Relaxed structures: Ga8P5As3

One point defect at a time was put into Ga8P5As3: P vacancy (site 5 of 5); Ga vacancy (site 1 of 8); P-on-As antisite (site 2 of 3). The perfect cell has 32 atoms. Its lattice was held, and the atoms relaxed.

Ga8P5As3 (P1), relaxed in r2SCAN:
32
Lattice="0 -7.8261 0 8.5149 -1.9565 -0.0025 0.4452 1.9565 10.1549" pbc="T T T"
P 4.036 -5.87 0.914
P 4.036 -1.957 0.914
Ga 5.353 -7.826 1.208
Ga 5.353 -3.913 1.208
P 0.932 -3.914 2.167
P 0.932 -0.001 2.167
Ga 2.25 -5.87 2.468
Ga 2.25 -1.957 2.468
As 6.298 -7.827 3.458
As 6.298 -3.914 3.458
Ga 7.699 -5.87 3.748
Ga 7.699 -1.957 3.748
As 3.137 -5.87 4.759
As 3.137 -1.957 4.759
Ga 4.523 -3.913 5.132
Ga 4.523 0 5.132
As 8.489 -5.869 6.056
As 8.489 -1.956 6.056
Ga 1.355 -5.869 6.422
Ga 1.355 -1.956 6.422
P 5.344 -3.913 7.349
P 5.344 0 7.349
Ga 6.655 -5.869 7.669
Ga 6.655 -1.956 7.669
P 2.231 -5.869 8.607
P 2.231 -1.956 8.607
Ga 3.55 -3.913 8.897
Ga 3.55 0 8.897
P 7.61 -5.87 9.836
P 7.61 -1.957 9.836
Ga 8.939 -3.913 10.145
Ga 8.939 0 10.145

Ga8P5As3 (P1), relaxed in PBEsol:
32
Lattice="0 -7.8123 0 8.4952 -1.9531 -0.0031 0.4434 1.9531 10.1346" pbc="T T T"
P 4.029 -5.86 0.91
P 4.029 -1.954 0.91
Ga 5.34 -7.813 1.203
Ga 5.34 -3.906 1.203
P 0.934 -3.907 2.159
P 0.934 -0.001 2.159
Ga 2.246 -5.86 2.459
Ga 2.246 -1.954 2.459
As 6.284 -7.813 3.449
As 6.284 -3.907 3.449
Ga 7.686 -5.86 3.736
Ga 7.686 -1.953 3.736
As 3.128 -5.859 4.748
As 3.128 -1.953 4.748
Ga 4.515 -3.906 5.124
Ga 4.515 0 5.124
As 8.466 -5.859 6.044
As 8.466 -1.952 6.044
Ga 1.351 -5.858 6.413
Ga 1.351 -1.952 6.413
P 5.329 -3.906 7.338
P 5.329 0 7.338
Ga 6.635 -5.858 7.656
Ga 6.635 -1.952 7.656
P 2.225 -5.859 8.592
P 2.225 -1.953 8.592
Ga 3.537 -3.905 8.88
Ga 3.537 0.001 8.88
P 7.592 -5.859 9.816
P 7.592 -1.953 9.816
Ga 8.915 -3.906 10.124
Ga 8.915 0 10.124

A neutral P vacancy (site 5 of 5) in Ga8P5As3 (P1), 32-atom cell, relaxed in r2SCAN:
31
Lattice="0 -7.8261 0 8.5149 -1.9565 -0.0025 0.4452 1.9565 10.1549" pbc="T T T"
Ga 0.162 -4.166 0.033
Ga 8.456 -1.967 0.038
Ga 5.488 -3.885 0.742
P 4.058 -5.849 0.867
P 4.053 -1.944 0.878
Ga 5.331 -7.808 1.221
P 0.962 -3.915 2.202
P 0.933 0.008 2.216
Ga 2.309 -5.874 2.48
Ga 2.285 -1.943 2.459
As 6.288 -3.896 3.221
As 6.304 -7.831 3.466
Ga 7.657 -5.836 3.723
Ga 7.674 -1.986 3.83
As 3.159 -5.865 4.801
As 3.128 -1.942 4.767
Ga 4.568 -3.886 5.05
Ga 4.547 -0.008 5.159
As 8.47 -5.857 6.029
As 8.364 -1.96 6.242
Ga 1.302 -5.888 6.408
Ga 1.314 -1.931 6.423
P 5.363 -3.889 7.325
P 5.341 0.012 7.396
Ga 6.639 -5.849 7.645
Ga 6.562 -1.934 8.126
P 2.153 -5.861 8.603
P 2.266 -1.956 8.58
Ga 3.553 -3.966 8.86
Ga 3.52 0.065 8.898
P 7.579 -5.872 9.834

A neutral P vacancy (site 5 of 5) in Ga8P5As3 (P1), 32-atom cell, relaxed in PBEsol:
31
Lattice="0 -7.8123 0 8.4952 -1.9531 -0.0031 0.4434 1.9531 10.1346" pbc="T T T"
Ga 0.139 -4.134 0.027
Ga 8.415 -1.983 0.036
Ga 5.498 -3.876 0.73
P 4.057 -5.83 0.863
P 4.053 -1.947 0.874
Ga 5.315 -7.794 1.216
P 0.96 -3.907 2.195
P 0.931 0.005 2.206
Ga 2.283 -1.942 2.449
Ga 2.304 -5.863 2.467
As 6.27 -3.889 3.203
As 6.294 -7.819 3.457
Ga 7.642 -5.822 3.715
Ga 7.662 -1.987 3.823
As 3.153 -5.855 4.791
As 3.119 -1.937 4.756
Ga 4.562 -3.876 5.041
Ga 4.544 -0.011 5.152
As 8.448 -5.846 6.019
As 8.333 -1.958 6.237
Ga 1.297 -5.881 6.395
Ga 1.31 -1.926 6.413
P 5.352 -3.875 7.314
P 5.332 0.007 7.386
Ga 6.617 -5.838 7.633
Ga 6.558 -1.932 8.128
P 2.139 -5.853 8.591
P 2.259 -1.949 8.566
Ga 3.539 -3.958 8.844
Ga 3.51 0.066 8.881
P 7.557 -5.867 9.813

A neutral Ga vacancy (site 1 of 8) in Ga8P5As3 (P1), 32-atom cell, relaxed in r2SCAN:
31
Lattice="0 -7.8261 0 8.5149 -1.9565 -0.0025 0.4452 1.9565 10.1549" pbc="T T T"
P 4.025 -5.864 0.92
P 4.053 -1.961 0.911
Ga 5.374 -7.817 1.165
Ga 5.387 -3.919 1.159
P 0.926 -0.004 2.062
P 0.941 -3.91 2.168
Ga 2.213 -5.905 2.447
Ga 2.237 -1.924 2.437
As 6.296 -7.827 3.443
As 6.298 -3.909 3.445
Ga 7.712 -5.87 3.75
Ga 7.742 -1.954 3.679
As 3.129 -1.95 4.75
As 3.11 -5.88 4.779
Ga 4.537 -7.824 5.141
Ga 4.522 -3.919 5.125
As 8.48 -1.953 6.041
As 8.484 -5.874 6.067
Ga 1.36 -1.954 6.433
Ga 1.358 -5.875 6.516
P 5.322 -3.917 7.345
P 5.352 0.006 7.356
Ga 6.665 -5.859 7.718
Ga 6.66 -1.964 7.712
P 2.244 -1.953 8.613
P 2.167 -5.878 8.715
Ga 3.513 -3.949 8.904
Ga 3.528 0.035 8.905
P 7.64 -5.877 9.843
P 7.657 -1.94 9.832
Ga 8.933 -3.915 10.141

A neutral Ga vacancy (site 1 of 8) in Ga8P5As3 (P1), 32-atom cell, relaxed in PBEsol:
31
Lattice="0 -7.8123 0 8.4952 -1.9531 -0.0031 0.4434 1.9531 10.1346" pbc="T T T"
P 4.034 -5.852 0.915
P 4.049 -1.958 0.911
Ga 5.379 -7.809 1.143
Ga 5.396 -3.906 1.136
P 0.908 -0.001 1.958
P 0.945 -3.904 2.151
Ga 2.209 -5.907 2.435
Ga 2.223 -1.908 2.423
As 6.284 -7.817 3.429
As 6.291 -3.898 3.434
Ga 7.752 -1.947 3.641
Ga 7.702 -5.862 3.735
As 3.114 -1.946 4.734
As 3.09 -5.871 4.776
Ga 4.513 -3.913 5.119
Ga 4.526 0.002 5.134
As 8.45 -1.945 6.023
As 8.457 -5.866 6.059
Ga 1.353 -1.948 6.427
Ga 1.352 -5.865 6.537
P 5.304 -3.915 7.346
P 5.327 0.009 7.349
Ga 6.647 -5.852 7.725
Ga 6.637 -1.958 7.715
P 2.231 -1.95 8.605
P 2.101 -5.869 8.77
Ga 3.489 -3.952 8.896
Ga 3.503 0.041 8.897
P 7.672 -5.938 9.828
P 7.691 -1.865 9.815
Ga 8.881 -3.909 10.113

A neutral P-on-As antisite (site 2 of 3) in Ga8P5As3 (P1), 32-atom cell, relaxed in r2SCAN:
32
Lattice="0 -7.8261 0 8.5149 -1.9565 -0.0025 0.4452 1.9565 10.1549" pbc="T T T"
Ga 8.498 -1.958 0
P 4.037 -5.87 0.911
P 4.037 -1.957 0.913
Ga 5.36 -7.83 1.21
Ga 5.36 -3.91 1.202
P 0.929 -3.913 2.169
P 0.925 -0.002 2.187
Ga 2.248 -5.871 2.468
Ga 2.249 -1.956 2.469
As 6.305 -7.835 3.467
As 6.295 -3.905 3.466
Ga 7.691 -5.867 3.751
Ga 7.715 -1.959 3.812
As 3.12 -5.877 4.766
As 3.123 -1.949 4.764
Ga 4.505 -3.914 5.136
Ga 4.522 0.002 5.13
As 8.49 -5.869 6.056
P 8.493 -1.957 6.06
Ga 1.319 -5.911 6.418
Ga 1.32 -1.914 6.413
P 5.358 -3.905 7.341
P 5.358 -0.008 7.342
Ga 6.703 -1.955 7.629
Ga 6.656 -5.87 7.665
P 2.231 -5.876 8.599
P 2.225 -1.95 8.594
Ga 3.552 -3.908 8.882
Ga 3.559 -0.005 8.893
P 7.614 -5.87 9.834
P 7.617 -1.956 9.821
Ga 8.942 -3.912 10.145

A neutral P-on-As antisite (site 2 of 3) in Ga8P5As3 (P1), 32-atom cell, relaxed in PBEsol:
32
Lattice="0 -7.8123 0 8.4952 -1.9531 -0.0031 0.4434 1.9531 10.1346" pbc="T T T"
Ga 8.477 -1.954 0
P 4.029 -5.86 0.907
P 4.029 -1.953 0.909
Ga 5.347 -7.816 1.205
Ga 5.347 -3.903 1.196
P 0.931 -3.906 2.162
P 0.925 -0.002 2.181
Ga 2.245 -5.861 2.46
Ga 2.246 -1.952 2.46
As 6.292 -7.821 3.458
As 6.28 -3.898 3.458
Ga 7.677 -5.856 3.74
Ga 7.702 -1.956 3.804
As 3.111 -5.868 4.756
As 3.114 -1.945 4.754
Ga 4.514 -7.81 5.122
Ga 4.495 -3.908 5.128
As 8.468 -5.859 6.044
P 8.47 -1.953 6.048
Ga 1.314 -5.902 6.409
Ga 1.315 -1.909 6.403
P 5.344 -3.897 7.329
P 5.344 -0.008 7.33
Ga 6.685 -1.952 7.614
Ga 6.636 -5.859 7.651
P 2.225 -5.866 8.584
P 2.218 -1.946 8.579
Ga 3.54 -3.901 8.864
Ga 3.547 -0.005 8.875
P 7.597 -5.86 9.813
P 7.6 -1.953 9.8
Ga 8.919 -3.905 10.124
